Relaxed structures: BaSrTi2O6

In BaSrTi2O6, every Ti atom was replaced by Zr or Hf. Each began in the structure of BaSrTi2O6, and the atoms and the lattice relaxed within its symmetry.

BaSrTi2O6 (R3m), relaxed in rSCAN (VASP):
{"group": "R3m", "cell": {"a": 5.595, "c": 13.731}, "sites": [["Ba", "3a", 0, 0, 0.499], ["O", "9b", 0.0009, 0.5005, 0.4939], ["O", "9b", 0.0023, 0.5011, 0.9946], ["Sr", "3a", 0, 0, 0.0013], ["Ti", "3a", 0, 0, 0.2527], ["Ti", "3a", 0, 0, 0.7527]]}

BaSrZr2O6 (R3m), unstable to distortion according to a learned potential, relaxed in rSCAN (VASP):
{"group": "R3m", "cell": {"a": 5.899, "c": 14.465}, "sites": [["Ba", "3a", 0, 0, 0.5013], ["O", "9b", 0.0011, 0.5006, 0.004], ["O", "9b", 0.0038, 0.5019, 0.5053], ["Sr", "3a", 0, 0, 0.9958], ["Zr", "3a", 0, 0, 0.252], ["Zr", "3a", 0, 0, 0.7519]]}

BaSrHf2O6 (R3m), unstable to distortion according to a learned potential, relaxed in PBEsol (our DFT code):
{"group": "R3m", "cell": {"a": 5.844, "c": 14.323}, "sites": [["Ba", "3a", 0, 0, 0.5017], ["Hf", "3a", 0, 0, 0.2523], ["Hf", "3a", 0, 0, 0.7522], ["O", "9b", 0.0009, 0.5005, 0.0037], ["O", "9b", 0.003, 0.5015, 0.5048], ["Sr", "3a", 0, 0, 0.9973]]}

BaSrHf2O6 (R3m), held on the lattice of BaSrTi2O6, relaxed in PBEsol (our DFT code):
{"group": "R3m", "cell": {"a": 5.569, "c": 13.676}, "sites": [["Ba", "3a", 0, 0, 0.4972], ["Hf", "3a", 0, 0, 0.2473], ["Hf", "3a", 0, 0, 0.7473], ["O", "9b", 0.1668, 0.3336, 0.3304], ["O", "9b", 0.1669, 0.3337, 0.8303], ["Sr", "3a", 0, 0, 0.9974]]}

BaSrHf2O6 (started in R3m), held on the lattice of BaSrTi2O6, relaxed in rSCAN (VASP):
{"group": "R-3m", "cell": {"a": 5.595, "c": 13.732}, "sites": [["Ba", "3a", 0, 0, 0], ["Hf", "6c", 0, 0, 0.25], ["O", "9d", 0, 0.5, 0.5], ["O", "9e", 0, 0.5, 0], ["Sr", "3b", 0, 0, 0.5]]}
